Computed properties of BeSeO (P213)

This crystal was built from MgO2 (Pa-3) by replacing Mg by Be, then replacing 50% of the O by Se in an ordered pattern.

We optimised the atoms and lattice with plane-wave HSE06 in VASP, keeping the symmetry. We then ran MS2 (GPAW) on the result. For comparison we relaxed it with r2SCAN (VASP) and the machine-learned potential MACE-MPA-0.

Computing times, on virtual CPUs of a shared Intel Xeon server
Method | k-points | One run
HSE06 (VASP) | 3×3×3 | not given
r2SCAN (VASP) | 6×6×6 | not given
MS2 (GPAW) | 6×6×6 | 5.2 min on 2 CPUs
DD-r2SCANH (VASP) | 3×3×3 | not given
HSE06+BSE (VASP) | 7×7×7 | not given
MACE-MPA-0 | n/a | under 1 s on 1 CPU
One run is the wall time to compute the 12-atom cell from scratch, at fixed geometry with those k-points, plus any analysis of its bands, orbitals and charges, which differs between methods. One run of DD-r2SCANH (VASP) leaves out the run for its permittivity. Semilocal runs correct the energies, forces and stresses of HSE06 (VASP) for a coarse k-mesh, and a single run's time leaves them out. The time of a method with +BSE in its name includes its semilocal bands and screening, but not the run whose gap it borrows.

A machine-learned potential finds that this structure, once disturbed, distorts and gains at least 388 meV per atom. The HSE06 k-mesh is coarse, which can put its gap about 0.05 eV off.

data_BeSeO
_symmetry_space_group_name_H-M 'P213'
_symmetry_Int_Tables_number 198
_cell_length_a 5.144
_cell_length_b 5.144
_cell_length_c 5.144
_cell_angle_alpha 90
_cell_angle_beta 90
_cell_angle_gamma 90
loop_
_atom_site_label
_atom_site_fract_x
_atom_site_fract_y
_atom_site_fract_z
Se1 0.3918 0.3918 0.3918
O1 0.0987 0.9013 0.4013
Be1 0.0322 0.0322 0.0322

Be has 3 O at 2.04 and 3 Se at 2.33 Å.

At 0 K, PBEsol in the program VASP finds it unstable, with imaginary vibration at the zone centre (down to 203i cm⁻¹).

Band gap (eV): HSE06 gives 2.71, r2SCAN gives 1.88, MS2 gives 1.99
Formation energy (eV/atom): HSE06 gives −0.684, r2SCAN gives −0.739, MACE-MPA-0 gives −0.702
Volume per atom (Å³): HSE06 gives 11.35, r2SCAN gives 11.51, MACE-MPA-0 gives 11.63
Harmonic-mean electron mass (m_e): r2SCAN gives 0.694
Harmonic-mean hole mass (m_e): r2SCAN gives 0.79

In HSE06 the gap is indirect. AK13 in the program VASP disagrees on the harmonic-mean electron mass, giving 0.902 m_e. Excitons were added by the Bethe-Salpeter equation (HSE06+BSE, in VASP), on r2SCAN bands moved rigidly to the gap of HSE06. The equation's k-mesh and limited bands can put its refractive index 5% off, or 10% near the absorption edge. HSE06's gap is often 1 to 3 eV too narrow in a wide-gap crystal, and about 1 eV in a thin film, which puts the excitons too low by as much, and an index up to 15% too high. In HSE06+BSE, the mean refractive index at 589 nm is 3.12.